Relaxed structures: SrPt3Ga4

The amount of Ni in SrPt3Ga4 was varied, by putting it in place of one Pt atom (5-fold site) in cells of 32 and 16 atoms. In each cell the atoms and the lattice relaxed.

SrPt3Ga4 (P4/mmm), relaxed in PBEsol (our DFT code):
{"group": "P4/mmm", "cell": {"a": 4.266, "c": 8.261}, "sites": [["Ga", "4i", 0, 0.5, 0.3264], ["Pt", "1b", 0, 0, 0.5], ["Pt", "2h", 0.5, 0.5, 0.1638], ["Sr", "1a", 0, 0, 0]]}

SrPt3Ga4 (P4/mmm), relaxed in BEEF-vdW (VASP):
{"group": "P4/mmm", "cell": {"a": 4.375, "c": 8.408}, "sites": [["Ga", "4i", 0, 0.5, 0.3275], ["Pt", "1b", 0, 0, 0.5], ["Pt", "2h", 0.5, 0.5, 0.1673], ["Sr", "1a", 0, 0, 0]]}

SrPt3Ga4 (P4/mmm), relaxed in r2SCAN+SOC (our DFT code):
{"group": "P4/mmm", "cell": {"a": 4.293, "c": 8.251}, "sites": [["Ga", "4i", 0, 0.5, 0.3272], ["Pt", "1b", 0, 0, 0.5], ["Pt", "2h", 0.5, 0.5, 0.1655], ["Sr", "1a", 0, 0, 0]]}

SrPt3Ga4 (P4/mmm), relaxed in HSE06 (our DFT code):
{"group": "P4/mmm", "cell": {"a": 4.308, "c": 8.294}, "sites": [["Ga", "4i", 0, 0.5, 0.3281], ["Pt", "1b", 0, 0, 0.5], ["Pt", "2h", 0.5, 0.5, 0.1679], ["Sr", "1a", 0, 0, 0]]}

SrPt3Ga4 (P4/mmm), relaxed in HISS (our DFT code):
{"group": "P4/mmm", "cell": {"a": 4.294, "c": 8.272}, "sites": [["Ga", "4i", 0, 0.5, 0.3291], ["Pt", "1b", 0, 0, 0.5], ["Pt", "2h", 0.5, 0.5, 0.1691], ["Sr", "1a", 0, 0, 0]]}

Ni substituting for Pt (5-fold site) in SrPt3Ga4 (P4/mmm), 8.33% Ni, relaxed in r2SCAN (our DFT code):
{"group": "I4mm", "cell": {"a": 8.611, "c": 16.307}, "sites": [["Ga", "8d", 0, 0.2365, 0.4094], ["Ga", "8d", 0, 0.2493, 0.9146], ["Ga", "8d", 0, 0.2499, 0.0876], ["Ga", "8d", 0, 0.2524, 0.5855], ["Ni", "2a", 0, 0, 0.3289], ["Pt", "2a", 0, 0, 0.1706], ["Pt", "2a", 0, 0, 0.665], ["Pt", "2a", 0, 0, 0.8336], ["Pt", "4b", 0, 0.5, 0.1682], ["Pt", "4b", 0, 0.5, 0.3371], ["Pt", "8c", 0.2495, 0.2495, 0.5002], ["Sr", "8c", 0.2492, 0.2492, 0.7506]]}

Ni substituting for Pt (5-fold site) in SrPt3Ga4 (P4/mmm), 8.33% Ni, relaxed in PBEsol (our DFT code):
{"group": "I4mm", "cell": {"a": 8.544, "c": 16.309}, "sites": [["Ga", "8d", 0, 0.2374, 0.409], ["Ga", "8d", 0, 0.2492, 0.0881], ["Ga", "8d", 0, 0.2497, 0.9141], ["Ga", "8d", 0, 0.2516, 0.5861], ["Ni", "2a", 0, 0, 0.3283], ["Pt", "2a", 0, 0, 0.1723], ["Pt", "2a", 0, 0, 0.6671], ["Pt", "2a", 0, 0, 0.8324], ["Pt", "4b", 0, 0.5, 0.1691], ["Pt", "4b", 0, 0.5, 0.3351], ["Pt", "8c", 0.2494, 0.2494, 0.5], ["Sr", "8c", 0.2495, 0.2495, 0.7506]]}

Ni substituting for Pt (5-fold site) in SrPt3Ga4 (P4/mmm), 8.33% Ni, relaxed in BEEF-vdW (VASP):
{"group": "I4mm", "cell": {"a": 8.74, "c": 16.668}, "sites": [["Ga", "8d", 0, 0.2375, 0.4093], ["Ga", "8d", 0, 0.2488, 0.0878], ["Ga", "8d", 0, 0.2498, 0.9145], ["Ga", "8d", 0, 0.2516, 0.5854], ["Ni", "2a", 0, 0, 0.3297], ["Pt", "2a", 0, 0, 0.1717], ["Pt", "2a", 0, 0, 0.6657], ["Pt", "2a", 0, 0, 0.8338], ["Pt", "4b", 0, 0.5, 0.1675], ["Pt", "4b", 0, 0.5, 0.3363], ["Pt", "8c", 0.2496, 0.2496, 0.5002], ["Sr", "8c", 0.2493, 0.2493, 0.7506]]}

Ni substituting for Pt (5-fold site) in SrPt3Ga4 (P4/mmm), 8.33% Ni, relaxed in r2SCAN+SOC (our DFT code):
{"group": "I4mm", "cell": {"a": 8.589, "c": 16.322}, "sites": [["Ga", "8d", 0, 0.2373, 0.4095], ["Ga", "8d", 0, 0.2496, 0.9145], ["Ga", "8d", 0, 0.2499, 0.0876], ["Ga", "8d", 0, 0.2519, 0.5857], ["Ni", "2a", 0, 0, 0.3286], ["Pt", "2a", 0, 0, 0.171], ["Pt", "2a", 0, 0, 0.6661], ["Pt", "2a", 0, 0, 0.8331], ["Pt", "4b", 0, 0.5, 0.1687], ["Pt", "4b", 0, 0.5, 0.336], ["Pt", "8c", 0.2494, 0.2494, 0.5001], ["Sr", "8c", 0.2494, 0.2494, 0.7505]]}

Ni substituting for Pt (5-fold site) in SrPt3Ga4 (P4/mmm), 8.33% Ni, relaxed in HSE06 (our DFT code):
{"group": "I4mm", "cell": {"a": 8.616, "c": 16.418}, "sites": [["Ga", "8d", 0, 0.2379, 0.4101], ["Ga", "8d", 0, 0.2492, 0.9148], ["Ga", "8d", 0, 0.2507, 0.0872], ["Ga", "8d", 0, 0.2525, 0.5853], ["Ni", "2a", 0, 0, 0.3309], ["Pt", "2a", 0, 0, 0.1687], ["Pt", "2a", 0, 0, 0.6646], ["Pt", "2a", 0, 0, 0.8337], ["Pt", "4b", 0, 0.5, 0.1681], ["Pt", "4b", 0, 0.5, 0.3371], ["Pt", "8c", 0.2495, 0.2495, 0.5], ["Sr", "8c", 0.2496, 0.2496, 0.7505]]}

Ni substituting for Pt (5-fold site) in SrPt3Ga4 (P4/mmm), 16.7% Ni, relaxed in r2SCAN (our DFT code):
{"group": "I4mm", "cell": {"a": 6.051, "c": 16.305}, "sites": [["Ga", "8c", 0.2362, 0.2362, 0.16], ["Ga", "8c", 0.2488, 0.2488, 0.3371], ["Ni", "2a", 0, 0, 0.0778], ["Pt", "2a", 0, 0, 0.4212], ["Pt", "2a", 0, 0, 0.5895], ["Pt", "2a", 0, 0, 0.9208], ["Pt", "4b", 0, 0.5, 0.2501], ["Sr", "4b", 0, 0.5, 0.001]]}

Ni substituting for Pt (5-fold site) in SrPt3Ga4 (P4/mmm), 16.7% Ni, relaxed in PBEsol (our DFT code):
{"group": "I4mm", "cell": {"a": 6.004, "c": 16.308}, "sites": [["Ga", "8c", 0.2368, 0.2368, 0.1597], ["Ga", "8c", 0.249, 0.249, 0.3375], ["Ni", "2a", 0, 0, 0.077], ["Pt", "2a", 0, 0, 0.4225], ["Pt", "2a", 0, 0, 0.5876], ["Pt", "2a", 0, 0, 0.9222], ["Pt", "4b", 0, 0.5, 0.2498], ["Sr", "4b", 0, 0.5, 0.0011]]}

Ni substituting for Pt (5-fold site) in SrPt3Ga4 (P4/mmm), 16.7% Ni, relaxed in BEEF-vdW (VASP):
{"group": "I4mm", "cell": {"a": 6.155, "c": 16.622}, "sites": [["Ga", "8c", 0.2378, 0.2378, 0.1599], ["Ga", "8c", 0.2498, 0.2498, 0.3372], ["Ni", "2a", 0, 0, 0.0791], ["Pt", "2a", 0, 0, 0.42], ["Pt", "2a", 0, 0, 0.5884], ["Pt", "2a", 0, 0, 0.9216], ["Pt", "4b", 0, 0.5, 0.2501], ["Sr", "4b", 0, 0.5, 0.0011]]}

Ni substituting for Pt (5-fold site) in SrPt3Ga4 (P4/mmm), 16.7% Ni, relaxed in r2SCAN+SOC (our DFT code):
{"group": "I4mm", "cell": {"a": 6.038, "c": 16.316}, "sites": [["Ga", "8c", 0.2369, 0.2369, 0.1601], ["Ga", "8c", 0.2488, 0.2488, 0.3371], ["Ni", "2a", 0, 0, 0.0776], ["Pt", "2a", 0, 0, 0.4217], ["Pt", "2a", 0, 0, 0.5884], ["Pt", "2a", 0, 0, 0.9211], ["Pt", "4b", 0, 0.5, 0.2501], ["Sr", "4b", 0, 0.5, 0.001]]}

Ni substituting for Pt (5-fold site) in SrPt3Ga4 (P4/mmm), 16.7% Ni, relaxed in HSE06 (our DFT code):
{"group": "I4mm", "cell": {"a": 6.058, "c": 16.416}, "sites": [["Ga", "8c", 0.2376, 0.2376, 0.1606], ["Ga", "8c", 0.248, 0.248, 0.3367], ["Ni", "2a", 0, 0, 0.0797], ["Pt", "2a", 0, 0, 0.4213], ["Pt", "2a", 0, 0, 0.589], ["Pt", "2a", 0, 0, 0.9187], ["Pt", "4b", 0, 0.5, 0.2499], ["Sr", "4b", 0, 0.5, 0.001]]}

Ni substituting for Pt (5-fold site) in SrPt3Ga4 (P4/mmm), 16.7% Ni, relaxed in HISS (our DFT code):
{"group": "I4mm", "cell": {"a": 6.04, "c": 16.348}, "sites": [["Ga", "8c", 0.2365, 0.2365, 0.161], ["Ga", "8c", 0.2466, 0.2466, 0.3363], ["Ni", "2a", 0, 0, 0.0799], ["Pt", "2a", 0, 0, 0.4218], ["Pt", "2a", 0, 0, 0.5907], ["Pt", "2a", 0, 0, 0.9165], ["Pt", "4b", 0, 0.5, 0.2499], ["Sr", "4b", 0, 0.5, 0.0011]]}
